Computed properties of Ba2CoZnN (P4/mmm)

The starting structure is a calculated one from the Alexandria database (agm001620372).

How was it computed?
The geometry is from r2SCAN (our DFT code, 500 eV cutoff) under symmetry constraints. Values from the hybrid HSE06 (our DFT code), PBEsol (our DFT code) and the machine-learned potential SevenNet-l3i5 follow a separate relaxation.

Computing times, on virtual CPUs of a shared AMD EPYC server
Method | k-points | One run
r2SCAN (our DFT code) | 7×7×11 | 58 s on 1 CPU
r2SCAN (VASP) | 7×7×11 | not given
PBEsol (our DFT code) | 7×7×11 | 24 s on 1 CPU
SCAN+rVV10 (VASP) | 7×7×11 | not given
r2SCAN+rVV10 (our DFT code) | 7×7×11 | 32 s on 1 CPU
HSE06 (our DFT code) | 6×6×9 | 48 s on 4 CPUs
SevenNet-l3i5 | n/a | under 1 s on 1 CPU
PBEsol+DMFT (w2dynamics) | 10×6×6 | not given
One run is the wall time to compute the 5-atom cell from scratch, at fixed geometry with those k-points, plus any analysis of its bands, orbitals and charges, which differs between methods. DMFT's k-points and times are for primitive cells, which can have fewer atoms, and one run covers its bands and all the iterations of its loop.

The properties listed below are for a state with no moment on Co. HSE06 tends to make a metal's bands too wide and its moments too large, so a GGA is often nearer to measurement. The density of states is a broadened average over interpolated bands, and can be 20% or more from the value at the Fermi level itself.

Where are the atoms?
The crystal is tetragonal (P4/mmm). Its primitive cell in fractional coordinates:
a, b, c = 5.789, 5.789, 3.527 Å; α, β, γ = 90°, 90°, 90°
N 0 0 0.5
Co 0 0 0
Zn 0.5 0.5 0
Ba 0 0.5 0.5
Ba 0.5 0 0.5

What is known of its stability?
At 0 K, PBEsol finds no imaginary vibration at the zone centre, though SevenNet-l3i5 finds it unstable, with imaginary vibration in a supercell of 80 atoms (down to 33i cm⁻¹).

What does the calculation predict?
Formation energy (eV/atom): r2SCAN gives −0.293, HSE06 gives −0.104, PBEsol gives −0.341, SevenNet-l3i5 gives −0.301
Volume per atom (Å³): r2SCAN gives 23.65, HSE06 gives 23.60, PBEsol gives 22.68, SevenNet-l3i5 gives 24.91
Bulk modulus (GPa): r2SCAN gives 57, HSE06 gives 56, PBEsol gives 60, SevenNet-l3i5 gives 43
Density of states at E_F (states/eV per atom): r2SCAN gives 0.55, HSE06 gives 0.47, PBEsol gives 0.56
Shear modulus (GPa): r2SCAN gives 29, HSE06 gives 28, PBEsol gives 30, SevenNet-l3i5 gives 25
Debye temperature from elasticity (K): r2SCAN gives 260, HSE06 gives 252, PBEsol gives 260, SevenNet-l3i5 gives 239
Highest phonon at Γ (cm⁻¹): HSE06 gives 754, PBEsol gives 797, SevenNet-l3i5 gives 533

It has no band gap in r2SCAN. It has none in HSE06 either. Dynamical mean-field theory (PBEsol+DMFT in w2dynamics; U = 8.1 eV and J = 0.88 eV on Co d; a static U of 6 eV on N p) describes the paramagnet at 600 K. Such results depend on U and J, and some true Mott insulators stay metals. The paramagnet is a Fermi liquid. It has a mass enhancement of 1.6 and no large unscreened d moment.